Trigonal AgPNCl from first principles

This crystal was derived from CuBiNCl (R3m; itself made from PbS by substitution) by replacing Cu by Ag, then replacing Bi by P.

We optimised the atoms and lattice with plane-wave rev-vdW-DF2 in VASP, keeping the symmetry.

Computing times, on virtual CPUs of a shared server
Method | k-points | One run
rev-vdW-DF2 (VASP) | 13×13×13 | 4 min on 1 CPU
One run is the wall time to compute the 4-atom cell from scratch, at fixed geometry with those k-points, plus any analysis of its bands, orbitals and charges, which differs between methods.

The cell's proportions changed by 44% as it relaxed. A machine-learned potential finds that this structure, once disturbed, distorts and gains at least 304 meV per atom. The density of states is a broadened average over interpolated bands, and can be 20% or more from the value at the Fermi level itself. The formation energy's elemental references include orthorhombic P. The Fermi velocity is from interpolated bands, which at times puts it 10 to 20% too low.

The crystal is trigonal (R3m). Its primitive cell in fractional coordinates:
a, b, c = 2.96, 2.96, 8.219 Å; α, β, γ = 90°, 100.37°, 120°
N 0.535 0.2675 0.8025
Cl 0.5106 0.7553 0.2659
Ag 0.0132 0.5066 0.5197
P 0.9413 0.9706 0.9119

Property | rev-vdW-DF2
Formation energy (eV/atom) | 0.248
Volume per atom (Å³) | 15.25
Density of states at E_F (states/eV per atom) | 0.35
Mean Fermi velocity (10⁵ m/s) | 3.8

It has no band gap in rev-vdW-DF2, and the states at the Fermi level are mainly Cl p.

In rev-vdW-DF2 it is unstable against its elements.